Relaxed structures: Sc5InN6

One point defect at a time was put into Sc5InN6: Sc vacancy (site 2 of 3); N interstitial. The perfect cell has 48 atoms. Its lattice was held, and the atoms relaxed.

Sc5InN6 (Pmmm), relaxed in r2SCAN:
{"group": "Pmmm", "cell": {"a": 3.205, "b": 4.528, "c": 9.586}, "sites": [["In", "1f", 0.5, 0.5, 0], ["N", "1b", 0.5, 0, 0], ["N", "1g", 0, 0.5, 0.5], ["N", "2r", 0, 0.5, 0.1749], ["N", "2s", 0.5, 0, 0.3334], ["Sc", "1c", 0, 0, 0.5], ["Sc", "2q", 0, 0, 0.1682], ["Sc", "2t", 0.5, 0.5, 0.3345]]}

Sc5InN6 (Pmmm), relaxed in r2SCAN+D3(BJ):
{"group": "Pmmm", "cell": {"a": 3.193, "b": 4.51, "c": 9.549}, "sites": [["In", "1f", 0.5, 0.5, 0], ["N", "1b", 0.5, 0, 0], ["N", "1g", 0, 0.5, 0.5], ["N", "2r", 0, 0.5, 0.1748], ["N", "2s", 0.5, 0, 0.3334], ["Sc", "1c", 0, 0, 0.5], ["Sc", "2q", 0, 0, 0.1682], ["Sc", "2t", 0.5, 0.5, 0.3345]]}

A neutral Sc vacancy (site 2 of 3) in Sc5InN6 (Pmmm), 48-atom cell, spin-polarized, relaxed in r2SCAN:
{"group": "Fmm2", "cell": {"a": 9.056, "b": 12.821, "c": 19.172}, "sites": [["In", "4a", 0, 0, 0.3761], ["In", "4a", 0, 0, 0.8791], ["In", "8c", 0, 0.2474, 0.3736], ["N", "8b", 0.25, 0.25, 0.0421], ["N", "8b", 0.25, 0.25, 0.2094], ["N", "8b", 0.25, 0.25, 0.3746], ["N", "8c", 0, 0.1233, 0.7874], ["N", "8c", 0, 0.1243, 0.2884], ["N", "8c", 0, 0.1243, 0.6256], ["N", "8c", 0, 0.1254, 0.462], ["N", "8c", 0, 0.1333, 0.9576], ["N", "8c", 0, 0.1339, 0.1298], ["N", "8d", 0.2361, 0, 0.5413], ["N", "8d", 0.2478, 0, 0.2074], ["N", "8d", 0.2493, 0, 0.8754], ["Sc", "4a", 0, 0, 0.2035], ["Sc", "4a", 0, 0, 0.5425], ["Sc", "4a", 0, 0, 0.7069], ["Sc", "8c", 0, 0.2479, 0.7077], ["Sc", "8c", 0, 0.2479, 0.0427], ["Sc", "16e", 0.2449, 0.1235, 0.1236], ["Sc", "16e", 0.2455, 0.1231, 0.9605], ["Sc", "16e", 0.2497, 0.1248, 0.2907]]}

A neutral Sc vacancy (site 2 of 3) in Sc5InN6 (Pmmm), 48-atom cell, spin-polarized, relaxed in PBEsol (doubtful):
{"group": "Fmm2", "cell": {"a": 8.999, "b": 12.748, "c": 19.056}, "sites": [["In", "4a", 0, 0, 0.3766], ["In", "4a", 0, 0, 0.8799], ["In", "8c", 0, 0.2479, 0.3738], ["N", "8b", 0.25, 0.25, 0.0421], ["N", "8b", 0.25, 0.25, 0.2094], ["N", "8b", 0.25, 0.25, 0.3744], ["N", "8c", 0, 0.123, 0.7866], ["N", "8c", 0, 0.124, 0.2878], ["N", "8c", 0, 0.1244, 0.6254], ["N", "8c", 0, 0.1253, 0.4628], ["N", "8c", 0, 0.1336, 0.9581], ["N", "8c", 0, 0.1341, 0.1297], ["N", "8d", 0.2367, 0, 0.5415], ["N", "8d", 0.2477, 0, 0.2073], ["N", "8d", 0.2494, 0, 0.8754], ["Sc", "4a", 0, 0, 0.2038], ["Sc", "4a", 0, 0, 0.5425], ["Sc", "4a", 0, 0, 0.7069], ["Sc", "8c", 0, 0.2478, 0.7075], ["Sc", "8c", 0, 0.2483, 0.0426], ["Sc", "16e", 0.2441, 0.1231, 0.9605], ["Sc", "16e", 0.2444, 0.1236, 0.1236], ["Sc", "16e", 0.25, 0.1249, 0.2907]]}

A neutral Sc vacancy (site 2 of 3) in Sc5InN6 (Pmmm), 48-atom cell, spin-polarized, relaxed in r2SCAN+D3(BJ):
{"group": "Fmm2", "cell": {"a": 9.02, "b": 12.773, "c": 19.098}, "sites": [["In", "4a", 0, 0, 0.3761], ["In", "4a", 0, 0, 0.8791], ["In", "8c", 0, 0.2474, 0.3736], ["N", "8b", 0.25, 0.25, 0.0421], ["N", "8b", 0.25, 0.25, 0.2093], ["N", "8b", 0.25, 0.25, 0.3746], ["N", "8c", 0, 0.1234, 0.7875], ["N", "8c", 0, 0.1243, 0.2884], ["N", "8c", 0, 0.1244, 0.6256], ["N", "8c", 0, 0.1255, 0.462], ["N", "8c", 0, 0.1329, 0.9578], ["N", "8c", 0, 0.1336, 0.1296], ["N", "8d", 0.2365, 0, 0.5414], ["N", "8d", 0.2479, 0, 0.2074], ["N", "8d", 0.2494, 0, 0.8754], ["Sc", "4a", 0, 0, 0.2034], ["Sc", "4a", 0, 0, 0.5424], ["Sc", "4a", 0, 0, 0.7069], ["Sc", "8c", 0, 0.2479, 0.7077], ["Sc", "8c", 0, 0.2479, 0.0427], ["Sc", "16e", 0.2448, 0.1235, 0.1236], ["Sc", "16e", 0.2455, 0.123, 0.9606], ["Sc", "16e", 0.2497, 0.1247, 0.2907]]}

A neutral N interstitial in Sc5InN6 (Pmmm), 48-atom cell, spin-polarized, relaxed in r2SCAN:
{"group": "P-1", "cell": {"a": 7.848, "b": 7.848, "c": 10.602, "alpha": 104.26, "beta": 104.26, "gamma": 109.53}, "sites": [["In", "1a", 0, 0, 0], ["In", "1e", 0.5, 0.5, 0], ["In", "2i", 0.2312, 0.7302, 0.9988], ["N", "1c", 0, 0.5, 0], ["N", "2i", 0.041, 0.7849, 0.8251], ["N", "2i", 0.089, 0.0827, 0.6678], ["N", "2i", 0.1238, 0.373, 0.5009], ["N", "2i", 0.1652, 0.6677, 0.3326], ["N", "2i", 0.2032, 0.9638, 0.181], ["N", "2i", 0.2467, 0.2575, 0.003], ["N", "2i", 0.2932, 0.5409, 0.8258], ["N", "2i", 0.3304, 0.826, 0.6592], ["N", "2i", 0.375, 0.1255, 0.5012], ["N", "2i", 0.4125, 0.4229, 0.3376], ["N", "2i", 0.4491, 0.0074, 0.039], ["N", "2i", 0.4603, 0.7148, 0.1732], ["Sc", "2i", 0.0435, 0.2827, 0.8295], ["Sc", "2i", 0.0865, 0.5812, 0.6652], ["Sc", "2i", 0.1271, 0.8737, 0.5015], ["Sc", "2i", 0.161, 0.1676, 0.3365], ["Sc", "2i", 0.2072, 0.4627, 0.1704], ["Sc", "2i", 0.2981, 0.0369, 0.8362], ["Sc", "2i", 0.3314, 0.3241, 0.6637], ["Sc", "2i", 0.3725, 0.6249, 0.4976], ["Sc", "2i", 0.4142, 0.9206, 0.3342], ["Sc", "2i", 0.4525, 0.2306, 0.184]]}

A neutral N interstitial in Sc5InN6 (Pmmm), 48-atom cell, spin-polarized, relaxed in PBEsol:
{"group": "P-1", "cell": {"a": 7.802, "b": 7.802, "c": 10.537, "alpha": 104.26, "beta": 104.26, "gamma": 109.56}, "sites": [["In", "1a", 0, 0, 0], ["In", "1e", 0.5, 0.5, 0], ["In", "2i", 0.2311, 0.7299, 0.9985], ["N", "1c", 0, 0.5, 0], ["N", "2i", 0.0403, 0.7844, 0.8237], ["N", "2i", 0.0888, 0.0828, 0.6678], ["N", "2i", 0.1238, 0.3729, 0.501], ["N", "2i", 0.1654, 0.6679, 0.3326], ["N", "2i", 0.2043, 0.9644, 0.1821], ["N", "2i", 0.2465, 0.2575, 0.003], ["N", "2i", 0.2928, 0.5406, 0.8246], ["N", "2i", 0.3298, 0.8259, 0.659], ["N", "2i", 0.3752, 0.1258, 0.5012], ["N", "2i", 0.4124, 0.4232, 0.338], ["N", "2i", 0.4493, 0.0077, 0.0393], ["N", "2i", 0.4613, 0.7158, 0.1743], ["Sc", "2i", 0.0428, 0.2827, 0.8294], ["Sc", "2i", 0.0862, 0.5812, 0.6648], ["Sc", "2i", 0.1268, 0.8737, 0.5013], ["Sc", "2i", 0.1619, 0.1683, 0.3371], ["Sc", "2i", 0.2073, 0.4629, 0.1708], ["Sc", "2i", 0.2968, 0.037, 0.835], ["Sc", "2i", 0.3311, 0.3243, 0.6634], ["Sc", "2i", 0.3727, 0.6253, 0.4979], ["Sc", "2i", 0.4146, 0.9206, 0.3346], ["Sc", "2i", 0.4528, 0.231, 0.1844]]}

A neutral N interstitial in Sc5InN6 (Pmmm), 48-atom cell, spin-polarized, relaxed in r2SCAN+D3(BJ):
{"group": "P-1", "cell": {"a": 7.818, "b": 7.818, "c": 10.56, "alpha": 104.26, "beta": 104.26, "gamma": 109.54}, "sites": [["In", "1a", 0, 0, 0], ["In", "1e", 0.5, 0.5, 0], ["In", "2i", 0.2312, 0.7302, 0.9988], ["N", "1c", 0, 0.5, 0], ["N", "2i", 0.041, 0.7851, 0.8251], ["N", "2i", 0.0889, 0.0827, 0.6678], ["N", "2i", 0.1239, 0.3732, 0.5009], ["N", "2i", 0.1652, 0.6676, 0.3326], ["N", "2i", 0.2034, 0.9637, 0.1809], ["N", "2i", 0.2467, 0.2575, 0.003], ["N", "2i", 0.2931, 0.541, 0.8257], ["N", "2i", 0.3303, 0.8262, 0.6594], ["N", "2i", 0.375, 0.1255, 0.5012], ["N", "2i", 0.4126, 0.4231, 0.3378], ["N", "2i", 0.449, 0.0075, 0.039], ["N", "2i", 0.4604, 0.7147, 0.1732], ["Sc", "2i", 0.0435, 0.283, 0.8295], ["Sc", "2i", 0.0863, 0.5814, 0.6651], ["Sc", "2i", 0.127, 0.8738, 0.5014], ["Sc", "2i", 0.1612, 0.1676, 0.3366], ["Sc", "2i", 0.2073, 0.4627, 0.1704], ["Sc", "2i", 0.2981, 0.0372, 0.8363], ["Sc", "2i", 0.3314, 0.3244, 0.6637], ["Sc", "2i", 0.3725, 0.625, 0.4977], ["Sc", "2i", 0.4144, 0.9205, 0.3342], ["Sc", "2i", 0.4527, 0.2306, 0.1841]]}
